Relaxed structures: InAs

A uniaxial stress strained InAs along [110]. Positive strain is tensile. The atoms and the rest of the lattice relaxed, so that the only stress is the imposed one.

InAs (Fm-3m), -1.6% uniaxial strain along [110], relaxed in PBEsol (VASP):
{"group": "Immm", "cell": {"a": 3.934, "b": 4.039, "c": 5.657}, "sites": [["As", "2a", 0, 0, 0], ["In", "2c", 0, 0, 0.5]]}

InAs (Fm-3m), -0.8% uniaxial strain along [110], relaxed in PBEsol (VASP):
{"group": "Immm", "cell": {"a": 3.966, "b": 4.018, "c": 5.657}, "sites": [["As", "2a", 0, 0, 0], ["In", "2c", 0, 0, 0.5]]}

InAs (Fm-3m), +0.8% uniaxial strain along [110], relaxed in PBEsol (VASP):
{"group": "Immm", "cell": {"a": 3.98, "b": 4.03, "c": 5.65}, "sites": [["As", "2a", 0, 0, 0], ["In", "2c", 0, 0, 0.5]]}

InAs (Fm-3m), +1.6% uniaxial strain along [110], relaxed in PBEsol (VASP):
{"group": "Immm", "cell": {"a": 3.962, "b": 4.062, "c": 5.644}, "sites": [["As", "2a", 0, 0, 0], ["In", "2c", 0, 0, 0.5]]}

InAs (Fm-3m), +1.6% uniaxial strain along [110], other dimensions held, relaxed in PBEsol (VASP):
{"group": "Immm", "cell": {"a": 3.998, "b": 4.062, "c": 5.654}, "sites": [["As", "2a", 0, 0, 0], ["In", "2c", 0, 0, 0.5]]}
